Trigonal PbGe3 from first principles

This crystal was built from SnGe3 (R-3m; itself made from Ge by substitution) by replacing Sn by Pb.

How was it computed?
The DFT code relaxed the cell in r2SCAN, with the DFT code's soft PAW datasets, plane waves to 500 eV, Gaussian smearing of 0.1 eV. A copy was also relaxed with PBEsol, the machine-learned potential MACE-MPA-0 and the hybrid HSEsol.

Computing times, on virtual CPUs of a shared AMD EPYC server
Method | k-points | One run
r2SCAN | 11×11×11 | 2.6 min on 2 CPUs
PBEsol | 11×11×11 | 1.7 min on 1 CPU
r2SCAN+rVV10 | 11×11×11 | 48 s on 2 CPUs
HSE06 | 10×10×10 | 53 s on 16 CPUs
HSEsol | 10×10×10 | 50 s on 16 CPUs
MACE-MPA-0 | n/a | under 1 s on 1 CPU
One run is the wall time to compute the 8-atom cell from scratch, at fixed geometry with those k-points, plus any analysis of its bands, orbitals and charges, which differs between methods.

HSEsol tends to make a metal's bands too wide and its moments too large, so a GGA is often nearer to measurement. HSEsol is HSE06's screened hybrid on PBEsol in place of PBE. The density of states is a broadened average over interpolated bands, and can be 20% or more from the value at the Fermi level itself.

Where are the atoms?
data_PbGe3
_symmetry_space_group_name_H-M 'R-3m'
_symmetry_Int_Tables_number 166
_cell_length_a 4.239
_cell_length_b 4.239
_cell_length_c 42.009
_cell_angle_alpha 90
_cell_angle_beta 90
_cell_angle_gamma 120
loop_
_atom_site_label
_atom_site_fract_x
_atom_site_fract_y
_atom_site_fract_z
Ge1 0 0 0.2858
Ge2 0 0 0.0295
Ge3 0 0 0.2274
Pb1 0 0 0.4646

What is known of its stability?
At 0 K, r2SCAN finds no imaginary vibration at the zone centre. In r2SCAN it is unstable against its elements.

What does the calculation predict?
Formation energy (eV/atom): r2SCAN gives 0.163, PBEsol gives 0.184, MACE-MPA-0 gives 0.158
Volume per atom (Å³): r2SCAN gives 27.24, PBEsol gives 27.09, MACE-MPA-0 gives 27.69, HSEsol gives 26.35
Bulk modulus (GPa): PBEsol gives 51, MACE-MPA-0 gives 47
Density of states at E_F (states/eV per atom): r2SCAN gives 0.11, PBEsol gives 0.15, HSEsol gives 0.06
Shear modulus (GPa): PBEsol gives 26, MACE-MPA-0 gives 17
Debye temperature from elasticity (K): PBEsol gives 220, MACE-MPA-0 gives 181

It has no band gap in r2SCAN, and the states at the Fermi level are mainly Ge p and Pb p. It has none in HSE06 or HSEsol either.